Orthorhombic Ba2Sr2O3 from first principles

This crystal was modelled from Ba4O3 (P-43m) by replacing 50% of the Ba by Sr in an ordered pattern.

VASP relaxed the cell in r2SCAN, with PBE PAW potentials (O, Sr_sv, Ba_sv_GW), a 520 eV cutoff, Gaussian smearing of 0.02 eV. That geometry also served for G0W0@HSE06 (VASP). A copy was also relaxed with PBEsol (VASP) and the machine-learned potential MACE-MPA-0.

Computing times, on virtual CPUs of a shared AMD EPYC server
Method | k-points | One run
r2SCAN (VASP) | 5×5×5 | not given
PBEsol (VASP) | 5×5×5 | not given
SCAN (GPAW) | 5×5×5 | not given
HSE06 (Quantum ESPRESSO) | 3×3×3 | 6.5 min on 16 CPUs
PBE0 (Quantum ESPRESSO) | 3×3×3 | 6.8 min on 16 CPUs
G0W0@HSE06 (VASP) | 2×2×2 | not given
evGW@r2SCAN (VASP) | 2×2×2 | not given
MACE-MPA-0 | n/a | under 1 s on 1 CPU
One run is the wall time to compute the 7-atom cell from scratch, at fixed geometry with those k-points, plus any analysis of its bands, orbitals and charges, which differs between methods.

The G0W0@HSE06 gap is rough, as its basis and k-mesh aren't fully converged.

Orthorhombic, Cmm2 (No. 35), with a = 8.254 Å, b = 8.408 Å, c = 5.872 Å
O 2b (0, 1/2, 0.020), 4c (1/4, 1/4, 0.488)
Sr 4e (0, 0.268, 0.267)
Ba 4d (0.264, 0, 0.735)

Ba has 3 O at 2.56 to 2.57 Å; Sr has 3 O at 2.43 to 2.44 Å.

At 0 K, PBEsol finds no imaginary vibration at the zone centre. Its r2SCAN energy of mixing from Ba4O3 and Sr4O3 in the P-43m structure is +10 meV/atom.

Property | r2SCAN | G0W0@HSE06 | PBEsol | MACE-MPA-0
Band gap (eV) | 0.50 | 0.85 | 0.28 | n/a
Formation energy (eV/atom) | −2.332 | n/a | −2.211 | −2.204
Volume per atom (Å³) | 29.11 | n/a | 28.21 | 30.14
Bulk modulus (GPa) | 39 | n/a | 39 | 26
Harmonic-mean hole mass (m_e) | 0.93 | n/a | n/a | n/a
Shear modulus (GPa) | 12 | n/a | 12 | 11
Debye temperature from elasticity (K) | 186 | n/a | 187 | 179

In r2SCAN the gap is indirect. evGW@r2SCAN tends to overestimate gaps. The self-consistent evGW@r2SCAN in the program VASP gives a band gap of 0.76 eV.